Relaxed structures: LaZnNiGe2

In LaZnNiGe2, one Zn atom in 5 was replaced by Mg, In or Au. All runs used one cell of 25 atoms, in which the atoms and the lattice relaxed.

LaZnNiGe2 (I-4m2), relaxed in PBEsol:
{"group": "I-4m2", "cell": {"a": 4.145, "c": 10.296}, "sites": [["Ge", "4e", 0, 0, 0.3759], ["La", "2a", 0, 0, 0], ["Ni", "2c", 0, 0.5, 0.25], ["Zn", "2d", 0, 0.5, 0.75]]}

LaZnNiGe2 (I-4m2), relaxed in r2SCAN+rVV10:
{"group": "I-4m2", "cell": {"a": 4.168, "c": 10.334}, "sites": [["Ge", "4e", 0, 0, 0.3755], ["La", "2a", 0, 0, 0], ["Ni", "2c", 0, 0.5, 0.25], ["Zn", "2d", 0, 0.5, 0.75]]}

LaZnNiGe2 (I-4m2), relaxed in HSE06:
{"group": "I-4m2", "cell": {"a": 4.184, "c": 10.384}, "sites": [["Ge", "4e", 0, 0, 0.3769], ["La", "2a", 0, 0, 0], ["Ni", "2c", 0, 0.5, 0.25], ["Zn", "2d", 0, 0.5, 0.75]]}

Mg substituting for Zn in LaZnNiGe2 (I-4m2), 1 in 5, relaxed in r2SCAN:
{"group": "I-4", "cell": {"a": 9.383, "c": 10.445}, "sites": [["Ge", "4e", 0, 0, 0.376], ["Ge", "8g", 0.1012, 0.2971, 0.1174], ["Ge", "8g", 0.1013, 0.2977, 0.8706], ["La", "2a", 0, 0, 0], ["La", "8g", 0.0996, 0.3, 0.5047], ["Mg", "2c", 0, 0.5, 0.25], ["Ni", "2d", 0, 0.5, 0.75], ["Ni", "8g", 0.0968, 0.7961, 0.2514], ["Zn", "8g", 0.1028, 0.8042, 0.7501]]}

Mg substituting for Zn in LaZnNiGe2 (I-4m2), 1 in 5, relaxed in PBEsol:
{"group": "I-4", "cell": {"a": 9.289, "c": 10.374}, "sites": [["Ge", "4e", 0, 0, 0.3767], ["Ge", "8g", 0.1012, 0.2976, 0.8709], ["Ge", "8g", 0.1014, 0.2969, 0.1165], ["La", "2a", 0, 0, 0], ["La", "8g", 0.0996, 0.3, 0.5046], ["Mg", "2c", 0, 0.5, 0.25], ["Ni", "2d", 0, 0.5, 0.75], ["Ni", "8g", 0.0967, 0.7962, 0.2515], ["Zn", "8g", 0.1028, 0.8043, 0.75]]}

Mg substituting for Zn in LaZnNiGe2 (I-4m2), 1 in 5, relaxed in r2SCAN+rVV10:
{"group": "I-4", "cell": {"a": 9.343, "c": 10.409}, "sites": [["Ge", "4e", 0, 0, 0.3762], ["Ge", "8g", 0.1012, 0.297, 0.1173], ["Ge", "8g", 0.1014, 0.2978, 0.8708], ["La", "2a", 0, 0, 0], ["La", "8g", 0.0996, 0.3, 0.5045], ["Mg", "2c", 0, 0.5, 0.25], ["Ni", "2d", 0, 0.5, 0.75], ["Ni", "8g", 0.0968, 0.7964, 0.2514], ["Zn", "8g", 0.1025, 0.8041, 0.7501]]}

Mg substituting for Zn in LaZnNiGe2 (I-4m2), 1 in 5, relaxed in HSE06:
{"group": "I-4", "cell": {"a": 9.373, "c": 10.465}, "sites": [["Ge", "4e", 0, 0, 0.3777], ["Ge", "8g", 0.1008, 0.2976, 0.1157], ["Ge", "8g", 0.1009, 0.2979, 0.8721], ["La", "2a", 0, 0, 0], ["La", "8g", 0.0997, 0.3, 0.5046], ["Mg", "2c", 0, 0.5, 0.25], ["Ni", "2d", 0, 0.5, 0.75], ["Ni", "8g", 0.0971, 0.7962, 0.2513], ["Zn", "8g", 0.1033, 0.8043, 0.7501]]}

In substituting for Zn in LaZnNiGe2 (I-4m2), 1 in 5, relaxed in r2SCAN:
{"group": "I-4", "cell": {"a": 9.401, "c": 10.486}, "sites": [["Ge", "4e", 0, 0, 0.3767], ["Ge", "8g", 0.1006, 0.2992, 0.8705], ["Ge", "8g", 0.1042, 0.2908, 0.116], ["In", "2c", 0, 0.5, 0.25], ["La", "2a", 0, 0, 0], ["La", "8g", 0.0996, 0.2993, 0.5046], ["Ni", "2d", 0, 0.5, 0.75], ["Ni", "8g", 0.0983, 0.799, 0.2508], ["Zn", "8g", 0.0999, 0.8033, 0.7478]]}

In substituting for Zn in LaZnNiGe2 (I-4m2), 1 in 5, relaxed in PBEsol:
{"group": "I-4", "cell": {"a": 9.304, "c": 10.416}, "sites": [["Ge", "4e", 0, 0, 0.3773], ["Ge", "8g", 0.1004, 0.2988, 0.8706], ["Ge", "8g", 0.1045, 0.2907, 0.1151], ["In", "2c", 0, 0.5, 0.25], ["La", "2a", 0, 0, 0], ["La", "8g", 0.0993, 0.2997, 0.5043], ["Ni", "2d", 0, 0.5, 0.75], ["Ni", "8g", 0.0979, 0.7986, 0.2509], ["Zn", "8g", 0.1004, 0.8034, 0.7475]]}

In substituting for Zn in LaZnNiGe2 (I-4m2), 1 in 5, relaxed in r2SCAN+rVV10:
{"group": "I-4", "cell": {"a": 9.364, "c": 10.44}, "sites": [["Ge", "4e", 0, 0, 0.3768], ["Ge", "8g", 0.1007, 0.2991, 0.8705], ["Ge", "8g", 0.1043, 0.2909, 0.1159], ["In", "2c", 0, 0.5, 0.25], ["La", "2a", 0, 0, 0], ["La", "8g", 0.0995, 0.2994, 0.5045], ["Ni", "2d", 0, 0.5, 0.75], ["Ni", "8g", 0.0982, 0.7988, 0.2509], ["Zn", "8g", 0.1, 0.8033, 0.7478]]}

In substituting for Zn in LaZnNiGe2 (I-4m2), 1 in 5, relaxed in HSE06:
{"group": "I-4", "cell": {"a": 9.394, "c": 10.49}, "sites": [["Ge", "4e", 0, 0, 0.3781], ["Ge", "8g", 0.1002, 0.2994, 0.8722], ["Ge", "8g", 0.1037, 0.2916, 0.1149], ["In", "2c", 0, 0.5, 0.25], ["La", "2a", 0, 0, 0], ["La", "8g", 0.0996, 0.2993, 0.5044], ["Ni", "2d", 0, 0.5, 0.75], ["Ni", "8g", 0.0986, 0.7987, 0.2505], ["Zn", "8g", 0.1005, 0.8032, 0.7479]]}

Au substituting for Zn in LaZnNiGe2 (I-4m2), 1 in 5, relaxed in r2SCAN:
{"group": "I-4", "cell": {"a": 9.407, "c": 10.375}, "sites": [["Au", "2c", 0, 0.5, 0.25], ["Ge", "4e", 0, 0, 0.3753], ["Ge", "8g", 0.102, 0.3009, 0.8769], ["Ge", "8g", 0.1034, 0.2937, 0.1248], ["La", "2a", 0, 0, 0], ["La", "8g", 0.0999, 0.3004, 0.4982], ["Ni", "2d", 0, 0.5, 0.75], ["Ni", "8g", 0.1014, 0.8029, 0.2495], ["Zn", "8g", 0.0946, 0.7977, 0.7497]]}

Au substituting for Zn in LaZnNiGe2 (I-4m2), 1 in 5, relaxed in PBEsol:
{"group": "I-4", "cell": {"a": 9.31, "c": 10.308}, "sites": [["Au", "2c", 0, 0.5, 0.25], ["Ge", "4e", 0, 0, 0.3759], ["Ge", "8g", 0.1017, 0.3006, 0.8772], ["Ge", "8g", 0.1033, 0.2937, 0.1238], ["La", "2a", 0, 0, 0], ["La", "8g", 0.0998, 0.3003, 0.4987], ["Ni", "2d", 0, 0.5, 0.75], ["Ni", "8g", 0.101, 0.8018, 0.2495], ["Zn", "8g", 0.0953, 0.798, 0.7494]]}

Au substituting for Zn in LaZnNiGe2 (I-4m2), 1 in 5, relaxed in r2SCAN+rVV10:
{"group": "I-4", "cell": {"a": 9.369, "c": 10.33}, "sites": [["Au", "2c", 0, 0.5, 0.25], ["Ge", "4e", 0, 0, 0.3753], ["Ge", "8g", 0.1018, 0.3008, 0.877], ["Ge", "8g", 0.1034, 0.2936, 0.1245], ["La", "2a", 0, 0, 0], ["La", "8g", 0.0999, 0.3004, 0.4984], ["Ni", "2d", 0, 0.5, 0.75], ["Ni", "8g", 0.1014, 0.8024, 0.2495], ["Zn", "8g", 0.0949, 0.7977, 0.7496]]}

Au substituting for Zn in LaZnNiGe2 (I-4m2), 1 in 5, relaxed in HSE06:
{"group": "I-4", "cell": {"a": 9.395, "c": 10.393}, "sites": [["Au", "2c", 0, 0.5, 0.25], ["Ge", "4e", 0, 0, 0.3768], ["Ge", "8g", 0.1015, 0.3006, 0.8794], ["Ge", "8g", 0.1026, 0.2944, 0.1242], ["La", "2a", 0, 0, 0], ["La", "8g", 0.0999, 0.3003, 0.498], ["Ni", "2d", 0, 0.5, 0.75], ["Ni", "8g", 0.1022, 0.8028, 0.2494], ["Zn", "8g", 0.0952, 0.797, 0.7496]]}
